Computed properties of Co2PdFe (P21/m)

This crystal was derived from Co2PdNi (P21/m; itself made from Ni by substitution) by replacing Ni by Fe.

How was it computed?
The geometry is from PBEsol (GPAW, 650 eV cutoff) under symmetry constraints. Single-point runs followed with r2SCAN (VASP). Values from the machine-learned potential MACE-MPA-0 follow a separate relaxation.

Computing times, on virtual CPUs of a shared Intel Xeon server
Method | k-points | One run
PBEsol (GPAW) | 8×14×5 | 7.3 min on 8 CPUs
r2SCAN (VASP) | 8×14×5 | not given
MACE-MPA-0 | n/a | 1 s on 1 CPU
One run is the wall time to compute the 8-atom cell from scratch, at fixed geometry with those k-points, plus any analysis of its bands, orbitals and charges, which differs between methods.

The density of states is a broadened average over interpolated bands, and can be 20% or more from the value at the Fermi level itself. The spins were started parallel, and another order may lie lower.

Where are the atoms?
data_Co2PdFe
_symmetry_space_group_name_H-M 'P21/m'
_symmetry_Int_Tables_number 11
_cell_length_a 5.161
_cell_length_b 2.593
_cell_length_c 7.547
_cell_angle_alpha 90
_cell_angle_beta 109.55
_cell_angle_gamma 90
loop_
_atom_site_label
_atom_site_fract_x
_atom_site_fract_y
_atom_site_fract_z
Co1 0.0525 0.25 0.3632
Co2 0.3028 0.25 0.8858
Fe1 0.1865 0.75 0.1245
Pd1 0.571 0.25 0.3679

What does the calculation predict?
Formation energy (eV/atom): PBEsol gives 0.079, MACE-MPA-0 gives 0.058
Spin moment per atom (μB): PBEsol gives 1.57, r2SCAN gives 1.73
Volume per atom (Å³): PBEsol gives 11.90, MACE-MPA-0 gives 12.54
Bulk modulus (GPa): MACE-MPA-0 gives 160
Density of states at E_F (states/eV per atom): PBEsol gives 1.08, r2SCAN gives 0.82

It has no band gap in PBEsol, and the states at the Fermi level are mainly Co d and Fe d.

What is known of its stability?
At 0 K, MACE-MPA-0 finds no imaginary vibration in a supercell of 64 atoms. In PBEsol it is unstable against its elements.